Triclinic Cu4FeAs2O10 from first principles

The starting structure is that of Cu5As2O10 (P-1), with the Cu on one of its sites replaced by Fe.

Method
VASP relaxed the atoms and the lattice in PBE+U, with PBE PAW potentials (O, Fe_pv, Cu, As), a 520 eV cutoff, Gaussian smearing of 0.05 eV, U = 5.3 eV on Fe d and 5×4×4 k-points along the computed cell's own vectors. r2SCAN was run once at that geometry, with no U, from the same starting spins. The spins are collinear and spin–orbit coupling is left out, so no moment has an orbital part. An atom's moment is the part within a sphere round it, so the atoms' moments needn't add up to the cell's. In a test, such moments on V to Ni lay typically 0.2 to 0.4 μB from measured ordered moments. In a test, a search of spin orders like the one below ended with antiparallel spins for three in four known antiferromagnets, and with parallel ones for seven in eight ferromagnets.

Computing times, on virtual CPUs of a shared Intel Xeon server
Method | k-points | Work | Runs | Total CPU time
PBE+U (VASP) | 5×4×4 | 1 cell of 17 atoms, relaxed | 9 | 3.3 h
r2SCAN (VASP) | 5×4×4 | 1 cell of 17 atoms, fixed geometry | 1 | 62 min
A total includes any relaxation, mostly from another method's geometry, and further runs for band edges, spin states, other properties or references, whose cells and meshes can differ.

In a metal, r2SCAN tends to overstate moments. The PBE+U formation energy is against the pure elements, each relaxed by the same method but with no U on Fe. It includes the fitted corrections of Wang et al. (2021) that the Materials Project uses: −0.687 eV for each O and −2.256 eV for each Fe. In a test on known compounds, such values lay typically 0.05 eV per atom from measured enthalpies, and over 0.18 in one case of ten. It doesn't show whether the crystal is stable against other compounds.

Structure
The crystal is triclinic (P-1). Its 17-atom cell in JSON:
{"lattice_angstrom": [[5.2842, -0.0422, -0.0435], [-0.6287, 6.1524, -0.1933], [-0.7672, -1.3971, 6.3628]], "species": ["O", "O", "O", "O", "O", "O", "O", "O", "O", "O", "Fe", "Cu", "Cu", "Cu", "Cu", "As", "As"], "fractional": [[0.0065, 0.9343, 0.7709], [0.9935, 0.0657, 0.2291], [0.5828, 0.178, 0.9348], [0.4172, 0.822, 0.0652], [0.7866, 0.5655, 0.8351], [0.2134, 0.4345, 0.1649], [0.7026, 0.1853, 0.5105], [0.2974, 0.8147, 0.4895], [0.2604, 0.3463, 0.6502], [0.7396, 0.6537, 0.3498], [0.0, 0.0, 0.5], [0.8706, 0.3575, 0.2849], [0.1294, 0.6425, 0.7151], [0.2722, 0.1173, 0.0736], [0.7278, 0.8827, 0.9264], [0.579, 0.3193, 0.7317], [0.421, 0.6807, 0.2683]]}

Spin moments in μB, in the same order of atoms:
PBE+U: −0.06 −0.06 −0.09 −0.09 −0.07 −0.07 0.02 0.02 0.02 0.02 4.23 −0.40 −0.40 −0.51 −0.51 0.00 0.00
r2SCAN: −0.01 −0.01 −0.08 −0.08 −0.06 −0.06 0.04 0.04 0.03 0.03 4.02 −0.41 −0.41 −0.57 −0.57 0.00 0.00

Results
Property | Method and value
Net spin moment of the 17-atom cell | PBE+U gives 2.00 μB, r2SCAN gives 2.00 μB
Formation energy | PBE+U gives −1.284 eV/atom
Volume | PBE+U gives 12.06 Å³ per atom

In PBE+U the state given has antiparallel spins that don't cancel, and no gap or one of under 0.1 eV. Its spins started with sizes of 5 μB on Fe and 1 μB on Cu. The crystal was first relaxed from a start with parallel spins, and two other patterns of signs were then tried at that geometry. The lower lay 25 meV per atom of Cu or Fe below the first state, so it was relaxed in its turn and is the one given. The first had parallel spins, with a net moment of 8.00 μB for this cell. An order that wasn't tried may lie lower. The relaxation kept the symmetry of the atoms and their starting spins. Any distortions of under 0.02 Å were then averaged out.